Relaxed structures: CdIn2GeAs4

Films of CdIn2GeAs4 with (100) faces were cut to different thicknesses. Each has the bulk's composition, and bare surfaces. Indices refer to the conventional cell of the ordered crystal (I-42m). The in-plane lattice was held at the bulk's, and all atoms relaxed.

The (100) surface of CdIn2GeAs4 (I-42m), 6.0 Å film, relaxed in r2SCAN (VASP):
16
Lattice="11.7594 0 0 0 6.0489 0 0 0 18.8595" pbc="T T F"
As 10.974 0.964 6.604
Cd 5.88 3.024 6.628
As 0.786 5.085 6.604
Ge 0 3.024 8.083
In 9.453 0.084 8.523
In 2.306 5.964 8.523
As 7.156 1.153 8.993
As 4.603 4.896 8.993
As 1.277 1.872 9.866
As 10.483 4.177 9.866
In 3.574 2.94 10.337
In 8.186 3.109 10.337
Ge 5.88 0 10.777
Cd 0 0 12.232
As 5.094 2.061 12.255
As 6.665 3.988 12.255

The (100) surface of CdIn2GeAs4 (I-42m), 6.0 Å film, relaxed in PBEsol (GPAW):
16
Lattice="11.7368 0 0 0 6.0112 0 0 0 18.8595" pbc="T T F"
As 10.945 0.949 6.595
As 0.792 5.062 6.595
Cd 5.868 3.006 6.892
Ge 0 3.006 8.057
In 9.428 0.106 8.525
In 2.309 5.905 8.525
As 7.117 1.167 8.983
As 4.62 4.844 8.983
As 1.249 1.838 9.876
As 10.488 4.173 9.876
In 3.56 2.9 10.334
In 8.177 3.112 10.334
Ge 5.868 0 10.803
Cd 0 0 11.968
As 5.076 2.057 12.264
As 6.661 3.954 12.264

The (100) surface of CdIn2GeAs4 (I-42m), 9.0 Å film, relaxed in r2SCAN (VASP):
24
Lattice="11.7594 0 0 0 6.0489 0 0 0 21.8707" pbc="T T F"
Cd 5.88 3.024 6.464
As 10.989 0.995 6.584
As 0.771 5.054 6.584
Ge 0 3.024 8.044
In 9.18 0.27 8.387
In 2.579 5.779 8.387
As 7.012 1.478 9.281
As 4.748 4.571 9.281
As 1.534 1.787 9.548
As 10.225 4.262 9.548
Cd 0 0 10.935
Ge 5.88 0 10.935
In 3.413 3.024 10.935
In 8.347 3.024 10.935
As 10.225 1.787 12.323
As 1.534 4.262 12.323
As 4.748 1.478 12.59
As 7.012 4.571 12.59
In 2.579 0.27 13.484
In 9.18 5.779 13.484
Ge 0 3.024 13.827
As 0.771 0.995 15.287
As 10.989 5.054 15.287
Cd 5.88 3.024 15.407

The (100) surface of CdIn2GeAs4 (I-42m), 9.0 Å film, relaxed in PBEsol (GPAW):
24
Lattice="11.7368 0 0 0 6.0112 0 0 0 21.8707" pbc="T T F"
As 10.974 0.985 6.627
As 0.763 5.026 6.627
Cd 5.868 3.006 6.7
Ge 0 3.006 8.086
In 9.189 0.29 8.449
In 2.548 5.721 8.449
As 6.978 1.481 9.25
As 4.758 4.531 9.25
As 1.533 1.775 9.611
As 10.204 4.236 9.611
Cd 0 0 10.935
Ge 5.868 0 10.935
In 3.459 3.006 10.935
In 8.278 3.006 10.935
As 10.204 1.775 12.26
As 1.533 4.236 12.26
As 4.758 1.481 12.621
As 6.978 4.531 12.621
In 2.548 0.29 13.422
In 9.189 5.721 13.422
Ge 0 3.006 13.785
As 0.763 0.985 15.243
Cd 5.868 3.006 15.171
As 10.974 5.026 15.243

The (100) surface of CdIn2GeAs4 (I-42m), 12.0 Å film, relaxed in r2SCAN (VASP):
32
Lattice="11.7594 0 0 0 6.0489 0 0 0 24.882" pbc="T T F"
As 11.024 0.947 5.982
As 0.735 5.102 5.982
Ge 0 3.024 7.564
In 9.473 0.257 7.957
In 2.287 5.792 7.957
Cd 5.88 3.024 8.778
As 1.469 1.828 9.213
As 10.291 4.221 9.213
As 7.45 1.191 9.468
As 4.31 4.858 9.468
Cd 0 0 10.622
Ge 5.88 0 11.026
In 8.78 2.978 10.99
In 2.98 3.071 10.99
As 4.543 1.536 12.446
As 10.423 1.488 12.436
As 7.216 4.513 12.446
As 1.337 4.561 12.436
In 2.9 0.047 13.892
Ge 0 3.024 13.856
In 8.859 6.002 13.892
Cd 5.88 3.024 14.26
As 1.57 1.834 15.414
As 10.189 4.215 15.414
As 7.348 1.196 15.669
As 4.411 4.852 15.669
Cd 0 0 16.104
In 3.593 2.767 16.925
In 8.166 3.282 16.925
Ge 5.88 0 17.318
As 5.145 2.078 18.9
As 6.615 3.971 18.9

The (100) surface of CdIn2GeAs4 (I-42m), 12.0 Å film, relaxed in PBEsol (GPAW):
32
Lattice="11.7368 0 0 0 6.0112 0 0 0 24.882" pbc="T T F"
As 11.019 0.966 6.023
As 0.718 5.045 6.023
Ge 0 3.006 7.601
In 9.499 0.3 8.02
In 2.237 5.712 8.02
Cd 5.868 3.006 8.877
As 1.478 1.824 9.242
As 10.259 4.188 9.242
As 7.438 1.167 9.491
As 4.299 4.845 9.491
Cd 0 0 10.581
In 8.741 2.946 11.013
In 2.996 3.066 11.013
Ge 5.868 0 11.068
As 10.417 1.45 12.396
As 1.32 4.561 12.396
As 4.548 1.555 12.486
As 7.189 4.456 12.486
Ge 0 3.006 13.814
In 2.873 0.06 13.869
In 8.864 5.951 13.869
Cd 5.868 3.006 14.301
As 1.57 1.839 15.39
As 10.167 4.172 15.39
As 7.346 1.182 15.64
As 4.391 4.829 15.64
Cd 0 0 16.005
In 3.631 2.706 16.862
In 8.106 3.305 16.862
Ge 5.868 0 17.281
As 5.151 2.04 18.859
As 6.586 3.971 18.859

The (100) surface of CdIn2GeAs4 (I-42m), 15.1 Å film, relaxed in r2SCAN (VASP):
40
Lattice="11.7594 0 0 0 6.0489 0 0 0 27.8932" pbc="T T F"
As 11.023 0.943 5.938
As 0.737 5.105 5.938
Ge 0 3.024 7.517
In 9.52 0.306 7.969
In 2.239 5.743 7.969
Cd 5.88 3.024 8.777
As 1.428 1.802 9.184
As 10.331 4.247 9.184
As 7.478 1.221 9.47
As 4.281 4.828 9.47
Cd 0 0 10.706
Ge 5.88 0 10.972
In 2.929 3.023 10.962
In 8.831 3.026 10.962
As 4.46 1.436 12.386
As 7.299 4.613 12.386
As 10.424 1.57 12.479
As 1.335 4.479 12.479
In 2.867 0 13.947
In 8.892 0 13.947
Ge 0 3.024 13.947
Cd 5.88 3.024 13.947
As 1.335 1.57 15.414
As 10.424 4.479 15.414
As 7.299 1.436 15.507
As 4.46 4.613 15.507
Ge 5.88 0 16.921
In 2.929 3.026 16.931
In 8.831 3.023 16.931
Cd 0 0 17.187
As 4.281 1.221 18.423
As 7.478 4.828 18.423
As 10.331 1.802 18.709
As 1.428 4.247 18.709
Cd 5.88 3.024 19.117
In 2.239 0.306 19.924
In 9.52 5.743 19.924
Ge 0 3.024 20.376
As 0.737 0.943 21.955
As 11.023 5.105 21.955

The (100) surface of CdIn2GeAs4 (I-42m), 15.1 Å film, relaxed in PBEsol (GPAW):
40
Lattice="11.7368 0 0 0 6.0112 0 0 0 27.8932" pbc="T T F"
As 11.015 0.96 5.985
As 0.722 5.052 5.985
Ge 0 3.006 7.556
In 9.557 0.353 8.049
In 2.18 5.658 8.049
Cd 5.868 3.006 8.867
As 1.43 1.797 9.222
As 10.307 4.214 9.222
As 7.471 1.205 9.499
As 4.266 4.806 9.499
Cd 0 0 10.688
Ge 5.868 0 11.004
In 2.936 3.015 10.992
In 8.8 2.996 10.992
As 4.449 1.436 12.421
As 7.288 4.575 12.421
As 10.419 1.539 12.464
As 1.317 4.472 12.464
In 2.843 0 13.947
In 8.894 0 13.947
Ge 0 3.006 13.947
Cd 5.868 3.006 13.947
As 1.317 1.539 15.43
As 10.419 4.472 15.43
As 7.288 1.436 15.472
As 4.449 4.575 15.472
Ge 5.868 0 16.89
In 2.936 2.996 16.901
In 8.8 3.015 16.901
Cd 0 0 17.205
As 4.266 1.205 18.394
As 7.471 4.806 18.394
As 10.307 1.797 18.672
As 1.43 4.214 18.672
Cd 5.868 3.006 19.026
In 2.18 0.353 19.844
In 9.557 5.658 19.844
Ge 0 3.006 20.338
As 0.722 0.96 21.908
As 11.015 5.052 21.908
